Relaxed structures: In3N2P

In In3N2P, one N atom in 16 (site 2 of 4) was replaced by Si or S. All runs used one cell of 48 atoms, in which the atoms and the lattice relaxed.

In3N2P (P1), relaxed in optPBE-vdW (VASP):
48
Lattice="-0.0213 -7.5553 6.2256 0.019 -7.5562 -6.2267 9.8918 1.8905 -0.0324" pbc="T T T"
N 5.485 -5.666 -5.535
P 2.368 -7.556 -5.411
In 5.494 -9.444 -3.267
In 5.494 -5.666 -3.267
In 2.24 -7.555 -2.872
In 8.763 -7.555 -2.892
In 2.241 -3.777 -2.871
In 8.764 -3.777 -2.892
N 4.495 -11.333 -2.415
N 7.608 -9.444 -2.389
N 4.495 -7.555 -2.415
N 7.609 -5.666 -2.388
N 4.496 -3.777 -2.414
N 7.609 -1.888 -2.388
N 1.094 -9.444 -2.337
N 1.094 -5.666 -2.336
In 1.086 -13.222 -0.162
In 7.441 -13.222 -0.196
In 4.639 -11.333 -0.17
In 1.086 -9.444 -0.161
In 7.442 -9.444 -0.196
In 4.64 -7.555 -0.17
In 1.087 -5.666 -0.161
In 7.442 -5.667 -0.196
In 4.641 -3.777 -0.17
In 1.087 -1.889 -0.161
In 7.443 -1.889 -0.195
In 4.641 0.001 -0.17
N 5.464 -9.444 0.691
N 5.464 -5.666 0.691
N 5.465 -1.888 0.691
P 2.347 -11.334 0.815
P 8.704 -11.334 0.793
P 2.348 -7.556 0.815
P 8.704 -7.556 0.793
P 2.349 -3.778 0.816
P 8.705 -3.778 0.793
P 8.706 0 0.794
In 5.474 -9.443 2.959
In 5.474 -5.665 2.96
In 8.743 -7.554 3.334
In 8.744 -3.776 3.334
In 2.22 -7.555 3.355
In 2.221 -3.777 3.355
N 4.475 -7.554 3.811
N 7.588 -5.665 3.838
N 1.074 -9.444 3.889
N 1.074 -5.666 3.89

In3N2P (P1), relaxed in r2SCAN+SOC (our DFT code):
48
Lattice="-0.023 -7.4552 6.1359 0.0211 -7.4555 -6.1363 9.7588 1.8651 -0.0355" pbc="T T T"
N 5.412 -5.591 -5.455
P 2.342 -7.455 -5.331
In 5.42 -9.318 -3.223
In 5.421 -5.591 -3.223
In 2.213 -7.455 -2.822
In 8.646 -7.454 -2.846
In 2.214 -3.727 -2.822
In 8.647 -3.727 -2.846
N 4.438 -11.182 -2.382
N 7.505 -9.318 -2.362
N 4.439 -7.454 -2.382
N 7.506 -5.59 -2.362
N 4.439 -3.727 -2.382
N 7.506 -1.863 -2.362
N 1.08 -9.319 -2.305
N 1.081 -5.591 -2.305
In 1.07 -13.047 -0.159
In 7.337 -13.047 -0.202
In 4.583 -11.182 -0.17
In 1.07 -9.319 -0.159
In 7.337 -9.319 -0.201
In 4.584 -7.454 -0.17
In 1.071 -5.591 -0.159
In 7.338 -5.591 -0.201
In 4.584 -3.727 -0.17
In 1.071 -1.864 -0.159
In 7.338 -1.863 -0.201
In 4.585 0.001 -0.17
N 5.389 -9.319 0.681
N 5.39 -5.591 0.681
N 5.39 -1.863 0.681
P 2.32 -11.183 0.805
P 8.583 -11.183 0.779
P 2.32 -7.455 0.805
P 8.584 -7.455 0.779
P 2.321 -3.728 0.805
P 8.584 -3.728 0.779
P 8.585 0 0.78
In 5.398 -9.318 2.913
In 5.399 -5.591 2.914
In 2.191 -7.455 3.314
In 8.624 -7.454 3.29
In 2.192 -3.727 3.314
In 8.625 -3.727 3.29
N 1.058 -9.319 3.831
N 4.417 -7.454 3.754
N 1.059 -5.591 3.831
N 7.484 -5.59 3.774

Si substituting for N (site 2 of 4) in In3N2P (P1), 1 in 16, relaxed in r2SCAN (our DFT code) (doubtful: the cells may differ in a second way, such as a distortion that only some of them made, so their differences needn't come from the stated change):
48
Lattice="-0.1333 -7.5201 6.2368 -0.1519 -7.5537 -6.2789 9.6671 2.0709 0.0182" pbc="T T T"
P 1.986 -7.752 -5.453
In 5.213 -9.2 -3.365
In 2.076 -7.532 -2.917
In 8.399 -7.36 -2.87
In 5.268 -5.487 -2.911
In 8.475 -3.621 -2.88
In 2.14 -3.746 -2.781
N 0.921 -9.447 -2.374
N 7.251 -9.238 -2.373
N 0.986 -5.658 -2.373
N 7.371 -1.74 -2.391
N 4.237 -7.445 -2.311
N 7.378 -5.481 -2.245
N 4.301 -3.577 -2.239
In 4.458 -10.707 -0.547
In 6.875 -12.842 -0.343
In 4.361 -0.119 -0.306
In 0.871 -13.249 -0.215
In 1.108 -9.609 -0.247
In 7.202 -9.192 -0.185
In 0.945 -5.797 -0.224
In 0.766 -1.953 -0.159
In 7.193 -1.728 -0.229
In 4.395 -7.317 -0.106
In 7.267 -5.508 -0.074
In 4.411 -3.642 -0.038
N 5.238 -9.155 0.699
N 5.269 -5.522 0.738
N 5.268 -1.817 0.71
Si 4.482 -12.951 0.842
P 8.295 -11.155 0.81
P 2.14 -7.668 0.829
P 8.548 -7.424 0.837
P 2.072 -3.85 0.753
P 2.492 -11.635 0.879
P 8.406 -3.557 0.854
P 8.148 0.267 0.862
In 5.17 -9.325 2.959
In 5.225 -5.534 2.975
In 2.086 -3.76 3.258
In 1.984 -7.544 3.35
In 8.369 -7.384 3.354
In 8.483 -3.564 3.371
N 4.296 -3.543 3.643
N 4.194 -7.469 3.733
N 7.313 -5.463 3.807
N 0.857 -9.422 3.917
N 0.984 -5.631 3.91

Si substituting for N (site 2 of 4) in In3N2P (P1), 1 in 16, relaxed in PBEsol (our DFT code) (doubtful: the cells may differ in a second way, such as a distortion that only some of them made, so their differences needn't come from the stated change):
48
Lattice="-0.1265 -7.4805 6.2137 -0.1509 -7.5195 -6.2624 9.6251 2.0566 0.0237" pbc="T T T"
P 1.988 -7.72 -5.441
In 5.198 -9.156 -3.357
In 2.076 -7.494 -2.913
In 8.371 -7.326 -2.851
In 5.254 -5.462 -2.899
In 8.443 -3.605 -2.869
In 2.129 -3.724 -2.761
N 0.925 -9.397 -2.378
N 7.224 -9.195 -2.364
N 0.985 -5.631 -2.372
N 7.339 -1.735 -2.386
N 4.226 -7.41 -2.307
N 7.353 -5.455 -2.234
N 4.285 -3.561 -2.235
In 4.443 -10.669 -0.547
In 6.828 -12.772 -0.35
In 1.123 -9.582 -0.256
In 4.35 -0.132 -0.321
In 0.876 -13.18 -0.22
In 7.179 -9.151 -0.18
In 0.946 -5.783 -0.228
In 0.737 -1.935 -0.152
In 7.171 -1.72 -0.23
In 4.379 -7.285 -0.11
In 7.243 -5.478 -0.068
In 4.391 -3.626 -0.04
N 5.216 -9.116 0.697
N 5.247 -5.496 0.736
P 2.055 -3.828 0.741
N 5.251 -1.813 0.712
Si 4.451 -12.913 0.847
P 8.266 -11.114 0.809
P 2.136 -7.643 0.831
P 8.527 -7.387 0.834
P 2.484 -11.582 0.889
P 8.38 -3.535 0.862
P 8.085 0.276 0.879
In 5.154 -9.284 2.94
In 5.205 -5.506 2.962
In 2.083 -3.739 3.239
In 1.978 -7.504 3.343
In 8.337 -7.347 3.341
In 8.451 -3.546 3.371
N 4.281 -3.526 3.626
N 4.183 -7.432 3.709
N 7.283 -5.437 3.79
N 0.854 -9.369 3.906
N 0.987 -5.597 3.893

Si substituting for N (site 2 of 4) in In3N2P (P1), 1 in 16, relaxed in optPBE-vdW (VASP) (doubtful: the cells may differ in a second way, such as a distortion that only some of them made, so their differences needn't come from the stated change):
48
Lattice="-0.1355 -7.6213 6.3275 -0.1518 -7.6543 -6.3688 9.8 2.0974 0.0163" pbc="T T T"
P 2.016 -7.86 -5.533
In 5.287 -9.323 -3.411
In 2.106 -7.628 -2.967
In 5.343 -5.557 -2.96
In 8.517 -7.457 -2.913
In 8.593 -3.669 -2.928
In 2.169 -3.794 -2.828
N 0.937 -9.571 -2.405
N 7.356 -9.363 -2.405
N 0.999 -5.734 -2.403
N 7.474 -1.764 -2.422
N 4.296 -7.541 -2.348
N 7.481 -5.555 -2.275
N 4.359 -3.628 -2.27
In 4.522 -10.864 -0.55
In 6.977 -13.017 -0.349
In 4.419 -0.121 -0.309
In 0.884 -13.432 -0.213
In 1.126 -9.732 -0.247
In 7.307 -9.32 -0.182
In 0.96 -5.873 -0.225
In 0.773 -1.978 -0.159
In 7.297 -1.753 -0.228
In 4.452 -7.418 -0.11
In 7.37 -5.578 -0.073
In 4.464 -3.691 -0.039
N 5.311 -9.278 0.704
N 5.342 -5.596 0.743
N 5.344 -1.844 0.718
P 8.41 -11.309 0.821
P 2.171 -7.766 0.841
P 8.665 -7.523 0.844
P 2.097 -3.899 0.765
Si 4.545 -13.134 0.857
P 2.52 -11.795 0.893
P 8.527 -3.605 0.862
P 8.259 0.268 0.876
In 5.24 -9.45 3.006
In 5.301 -5.609 3.015
In 2.112 -3.809 3.302
In 2.011 -7.643 3.395
In 8.488 -7.486 3.393
In 8.601 -3.61 3.412
N 4.353 -3.59 3.696
N 4.249 -7.57 3.79
N 7.417 -5.538 3.86
N 0.867 -9.547 3.978
N 0.998 -5.706 3.97

Si substituting for N (site 2 of 4) in In3N2P (P1), 1 in 16, relaxed in r2SCAN+SOC (our DFT code) (doubtful: the cells may differ in a second way, such as a distortion that only some of them made, so their differences needn't come from the stated change):
48
Lattice="-0.1337 -7.5178 6.235 -0.1517 -7.5521 -6.2778 9.6643 2.0705 0.0179" pbc="T T T"
P 1.985 -7.75 -5.452
In 5.211 -9.197 -3.365
In 2.076 -7.529 -2.917
In 8.397 -7.358 -2.871
In 5.266 -5.486 -2.911
In 8.472 -3.62 -2.88
In 2.139 -3.745 -2.782
N 0.921 -9.444 -2.374
N 7.249 -9.236 -2.374
N 0.985 -5.656 -2.373
N 7.369 -1.74 -2.391
N 4.235 -7.443 -2.311
N 7.376 -5.48 -2.245
N 4.299 -3.576 -2.24
In 4.458 -10.706 -0.547
In 6.874 -12.839 -0.343
In 4.359 -0.119 -0.307
In 0.869 -13.246 -0.215
In 1.108 -9.607 -0.247
In 7.199 -9.189 -0.186
In 0.944 -5.795 -0.224
In 0.768 -1.953 -0.159
In 7.191 -1.727 -0.229
In 4.393 -7.316 -0.106
In 7.265 -5.507 -0.075
In 4.411 -3.641 -0.039
N 5.236 -9.152 0.698
N 5.268 -5.521 0.737
N 5.267 -1.816 0.71
Si 4.479 -12.948 0.841
P 8.291 -11.152 0.809
P 2.139 -7.666 0.828
P 8.546 -7.423 0.836
P 2.073 -3.849 0.753
P 2.489 -11.632 0.877
P 8.403 -3.556 0.853
P 8.147 0.266 0.861
In 5.168 -9.321 2.958
In 5.224 -5.532 2.974
In 1.983 -7.542 3.349
In 2.085 -3.759 3.258
In 8.367 -7.382 3.352
In 8.48 -3.562 3.37
N 4.295 -3.541 3.642
N 4.193 -7.466 3.732
N 7.31 -5.462 3.805
N 0.856 -9.42 3.916
N 0.984 -5.629 3.909

Si substituting for N (site 2 of 4) in In3N2P (P1), 1 in 16, relaxed in HSE06 (our DFT code) (doubtful: the cells may differ in a second way, such as a distortion that only some of them made, so their differences needn't come from the stated change):
48
Lattice="-0.1345 -7.5028 6.2247 -0.1512 -7.5376 -6.2682 9.6431 2.0671 0.017" pbc="T T T"
P 1.986 -7.731 -5.443
In 5.199 -9.18 -3.362
In 2.072 -7.511 -2.911
In 8.375 -7.341 -2.866
In 5.252 -5.475 -2.901
In 8.452 -3.612 -2.875
In 2.134 -3.737 -2.774
N 0.917 -9.427 -2.369
N 7.233 -9.219 -2.372
N 0.983 -5.643 -2.37
N 7.354 -1.735 -2.387
N 4.225 -7.429 -2.308
N 7.357 -5.469 -2.242
N 4.288 -3.571 -2.239
In 4.441 -10.685 -0.544
In 6.86 -12.811 -0.348
In 1.1 -9.575 -0.252
In 4.351 -0.126 -0.312
In 0.868 -13.221 -0.22
In 7.183 -9.175 -0.192
In 0.949 -5.778 -0.228
In 0.766 -1.943 -0.16
In 7.177 -1.727 -0.231
In 4.386 -7.304 -0.108
In 7.248 -5.495 -0.077
In 4.4 -3.635 -0.041
N 5.226 -9.139 0.691
N 5.257 -5.511 0.735
N 5.258 -1.815 0.706
Si 4.46 -12.928 0.843
P 8.274 -11.131 0.806
P 2.137 -7.649 0.828
P 8.524 -7.411 0.834
P 2.066 -3.836 0.756
P 8.39 -3.551 0.85
P 2.48 -11.608 0.875
P 8.124 0.266 0.857
In 5.158 -9.302 2.952
In 5.214 -5.519 2.968
In 1.978 -7.526 3.346
In 8.348 -7.367 3.348
In 2.08 -3.751 3.257
In 8.461 -3.554 3.363
N 4.286 -3.536 3.642
N 4.183 -7.451 3.725
N 7.292 -5.45 3.798
N 0.853 -9.401 3.91
N 0.98 -5.619 3.905

S substituting for N (site 2 of 4) in In3N2P (P1), 1 in 16, relaxed in r2SCAN (our DFT code):
48
Lattice="-0.0088 -7.5535 6.2038 0.0092 -7.5529 -6.2031 9.776 1.8881 -0.0152" pbc="T T T"
S 5.35 -5.662 -5.475
P 2.281 -7.576 -5.382
In 5.449 -9.406 -3.258
In 5.432 -5.664 -2.873
In 8.67 -3.789 -2.853
In 2.221 -7.558 -2.837
In 8.658 -7.538 -2.838
In 2.219 -3.775 -2.825
N 7.524 -9.434 -2.381
N 7.523 -1.903 -2.388
N 1.08 -9.439 -2.332
N 4.439 -7.573 -2.316
N 1.096 -5.669 -2.341
N 7.556 -5.659 -2.279
N 4.438 -3.758 -2.315
In 7.61 -13.206 -0.303
In 4.457 -11.025 -0.312
In 4.445 -0.303 -0.306
In 1.131 -13.198 -0.187
In 7.371 -9.454 -0.214
In 1.056 -9.447 -0.179
In 1.083 -5.673 -0.19
In 1.037 -1.903 -0.166
In 7.354 -1.891 -0.225
In 4.589 -7.521 -0.084
In 7.402 -5.654 -0.094
In 4.584 -3.812 -0.085
N 5.425 -9.388 0.701
N 5.417 -5.665 0.743
N 5.413 -1.945 0.702
P 2.301 -11.3 0.836
P 8.643 -11.297 0.807
P 2.285 -7.561 0.797
P 8.588 -7.583 0.796
P 2.287 -3.78 0.792
P 8.613 -3.734 0.792
P 8.567 -0.034 0.825
In 5.435 -9.478 2.945
In 5.421 -5.667 2.998
In 2.158 -7.562 3.311
In 8.666 -7.588 3.305
In 2.166 -3.767 3.302
In 8.672 -3.745 3.305
N 4.409 -7.604 3.738
N 4.413 -3.727 3.735
N 7.552 -5.664 3.765
N 1.067 -9.449 3.88
N 1.082 -5.659 3.864

S substituting for N (site 2 of 4) in In3N2P (P1), 1 in 16, relaxed in PBEsol (our DFT code):
48
Lattice="-0.0092 -7.523 6.1832 0.0094 -7.5224 -6.1825 9.7379 1.8806 -0.0158" pbc="T T T"
S 5.317 -5.639 -5.456
P 2.275 -7.544 -5.359
In 5.428 -9.368 -3.251
In 5.413 -5.641 -2.87
In 2.215 -7.528 -2.823
In 8.625 -7.508 -2.823
In 2.212 -3.758 -2.808
In 8.638 -3.773 -2.84
N 7.495 -9.397 -2.376
N 7.493 -1.895 -2.384
N 1.077 -9.402 -2.328
N 4.423 -7.544 -2.312
N 1.093 -5.647 -2.337
N 7.528 -5.636 -2.271
N 4.422 -3.741 -2.31
In 7.571 -13.151 -0.301
In 4.439 -10.981 -0.316
In 4.428 -0.301 -0.31
In 1.127 -13.145 -0.188
In 1.054 -9.413 -0.179
In 7.343 -9.418 -0.214
In 1.08 -5.652 -0.19
In 1.027 -1.89 -0.165
In 7.325 -1.883 -0.227
In 4.573 -7.49 -0.089
In 7.374 -5.629 -0.092
In 4.566 -3.797 -0.088
N 5.403 -9.35 0.7
N 5.393 -5.641 0.742
N 5.39 -1.938 0.701
P 2.295 -11.258 0.841
P 8.612 -11.251 0.809
P 8.557 -7.553 0.796
P 2.279 -7.533 0.796
P 2.276 -3.762 0.788
P 8.583 -3.716 0.793
P 8.53 -0.033 0.829
In 5.413 -9.44 2.932
In 5.399 -5.644 2.986
In 8.632 -7.555 3.297
In 2.15 -7.532 3.302
In 2.158 -3.752 3.29
In 8.638 -3.731 3.298
N 4.391 -7.572 3.72
N 7.521 -5.641 3.749
N 4.395 -3.713 3.715
N 1.078 -5.637 3.847
N 1.062 -9.41 3.866

S substituting for N (site 2 of 4) in In3N2P (P1), 1 in 16, relaxed in optPBE-vdW (VASP):
48
Lattice="-0.0077 -7.6559 6.2927 0.0079 -7.6549 -6.2915 9.9071 1.9138 -0.0135" pbc="T T T"
S 5.417 -5.738 -5.552
P 2.308 -7.678 -5.461
In 5.523 -9.533 -3.301
In 2.25 -7.66 -2.884
In 8.773 -7.639 -2.883
In 5.505 -5.74 -2.914
In 2.248 -3.827 -2.872
In 8.785 -3.842 -2.899
N 1.094 -9.566 -2.363
N 7.628 -9.561 -2.408
N 1.109 -5.747 -2.372
N 7.626 -1.929 -2.415
N 4.495 -7.674 -2.346
N 7.657 -5.736 -2.303
N 4.494 -3.81 -2.344
In 7.711 -13.383 -0.302
In 4.511 -11.173 -0.312
In 4.501 -0.308 -0.307
In 1.148 -13.377 -0.189
In 1.069 -9.574 -0.18
In 7.477 -9.582 -0.209
In 1.099 -5.751 -0.191
In 1.05 -1.926 -0.166
In 7.459 -1.918 -0.22
In 4.644 -7.622 -0.082
In 7.503 -5.73 -0.087
In 4.637 -3.863 -0.082
N 5.501 -9.513 0.71
N 5.488 -1.974 0.711
P 2.326 -11.452 0.846
P 8.763 -11.452 0.819
P 2.312 -7.664 0.807
P 8.706 -7.682 0.809
N 5.489 -5.741 0.754
P 2.31 -3.831 0.801
P 8.732 -3.788 0.804
P 8.683 -0.03 0.836
In 5.511 -9.608 2.991
In 5.496 -5.743 3.046
In 8.785 -7.691 3.349
In 2.195 -3.818 3.342
In 8.791 -3.796 3.348
In 2.188 -7.666 3.352
N 4.467 -7.709 3.794
N 7.657 -5.741 3.824
N 4.47 -3.775 3.791
N 1.083 -9.578 3.939
N 1.099 -5.736 3.921

S substituting for N (site 2 of 4) in In3N2P (P1), 1 in 16, relaxed in r2SCAN+SOC (our DFT code):
48
Lattice="-0.0087 -7.5517 6.2022 0.009 -7.5511 -6.2015 9.7727 1.8877 -0.015" pbc="T T T"
S 5.347 -5.66 -5.473
P 2.281 -7.574 -5.381
In 5.448 -9.404 -3.257
In 5.43 -5.662 -2.873
In 8.667 -3.788 -2.853
In 2.22 -7.557 -2.837
In 8.655 -7.536 -2.838
In 2.218 -3.773 -2.825
N 7.522 -9.432 -2.379
N 7.52 -1.903 -2.387
N 1.079 -9.437 -2.332
N 4.437 -7.571 -2.316
N 1.096 -5.668 -2.341
N 7.553 -5.658 -2.278
N 4.437 -3.757 -2.314
In 7.606 -13.203 -0.304
In 4.455 -11.022 -0.312
In 4.444 -0.303 -0.306
In 1.131 -13.195 -0.186
In 7.37 -9.452 -0.213
In 1.055 -9.444 -0.179
In 1.083 -5.672 -0.19
In 1.036 -1.902 -0.166
In 7.353 -1.891 -0.223
In 4.587 -7.519 -0.084
In 7.399 -5.652 -0.095
In 4.582 -3.811 -0.084
N 5.424 -9.386 0.702
N 5.414 -5.663 0.743
N 5.411 -1.945 0.702
P 2.3 -11.297 0.835
P 8.641 -11.296 0.807
P 2.284 -7.559 0.797
P 8.585 -7.58 0.796
P 2.285 -3.779 0.792
P 8.61 -3.735 0.793
P 8.564 -0.032 0.825
In 5.434 -9.476 2.945
In 5.419 -5.665 2.997
In 2.157 -7.56 3.311
In 8.663 -7.586 3.304
In 2.166 -3.766 3.301
In 8.669 -3.744 3.304
N 4.408 -7.602 3.738
N 4.412 -3.726 3.734
N 7.549 -5.662 3.764
N 1.067 -9.447 3.88
N 1.081 -5.658 3.864

S substituting for N (site 2 of 4) in In3N2P (P1), 1 in 16, relaxed in HSE06 (our DFT code):
48
Lattice="-0.0103 -7.5318 6.191 0.01 -7.5332 -6.1928 9.757 1.8833 -0.0167" pbc="T T T"
S 5.343 -5.648 -5.465
P 2.281 -7.557 -5.375
In 5.438 -9.381 -3.253
In 5.419 -5.648 -2.868
In 8.649 -3.778 -2.85
In 2.214 -7.536 -2.834
In 8.638 -7.516 -2.837
In 2.213 -3.763 -2.822
N 7.508 -9.407 -2.377
N 7.507 -1.897 -2.384
N 1.075 -9.413 -2.331
N 4.428 -7.551 -2.315
N 1.091 -5.653 -2.341
N 7.539 -5.645 -2.278
N 4.427 -3.75 -2.313
In 7.593 -13.172 -0.305
In 4.451 -10.996 -0.313
In 4.44 -0.302 -0.306
In 1.129 -13.164 -0.191
In 1.055 -9.422 -0.185
In 7.357 -9.427 -0.217
In 1.082 -5.657 -0.197
In 1.038 -1.899 -0.17
In 7.34 -1.889 -0.226
In 4.578 -7.5 -0.086
In 7.389 -5.639 -0.098
In 4.575 -3.801 -0.086
N 5.417 -9.363 0.695
N 5.41 -5.649 0.738
N 5.405 -1.939 0.699
P 2.299 -11.271 0.829
P 8.628 -11.267 0.8
P 8.575 -7.563 0.793
P 2.28 -7.541 0.795
P 2.283 -3.772 0.792
P 8.599 -3.725 0.791
P 8.555 -0.035 0.82
In 5.422 -9.45 2.938
In 5.411 -5.649 2.991
In 8.646 -7.565 3.299
In 2.152 -7.54 3.306
In 2.16 -3.755 3.296
In 8.652 -3.733 3.299
N 4.398 -7.579 3.733
N 4.402 -3.714 3.731
N 7.535 -5.645 3.761
N 1.061 -9.421 3.872
N 1.076 -5.641 3.86
